Computed properties of Ge2SSe (P4/mmm)

The starting structure is that of GeSe (Fm-3m), with 1/2 of the Se replaced by S in one ordered arrangement.

Structure relaxed by PBEsol in the program VASP. Relaxed separately: the machine-learned potential PET-OMAD-S.

Computing times, on virtual CPUs of a shared server
Method | k-points | One run
PBEsol (VASP) | 9×9×6 | 86 s on 1 CPU
LAK (VASP) | 9×9×6 | 11 min on 1 CPU
PET-OMAD-S | n/a | under 1 s on 1 CPU
One run is the wall time to compute the 4-atom cell from scratch, at fixed geometry with those k-points, plus any analysis of its bands, orbitals and charges, which differs between methods.

A machine-learned potential finds that this structure, once disturbed, distorts and gains at least 31 meV per atom. The formation energy's elemental references include the S8 molecule.

{"space_group": "P4/mmm (No. 123)", "abc_angstrom": [3.861, 3.861, 5.455], "angles": [90, 90, 90], "sites": [["S", "1b", 0, 0, 0.5], ["Ge", "1a", 0, 0, 0], ["Ge", "1d", 0.5, 0.5, 0.5], ["Se", "1c", 0.5, 0.5, 0]]}

Property | PBEsol | PET-OMAD-S
Formation energy (eV/atom) | −0.239 | −0.246
Volume per atom (Å³) | 20.32 | 20.28
Bulk modulus (GPa) | n/a | 65

It has no band gap in PBEsol.

At 0 K, PET-OMAD-S finds it unstable, with imaginary vibration at the zone centre (down to 117i cm⁻¹).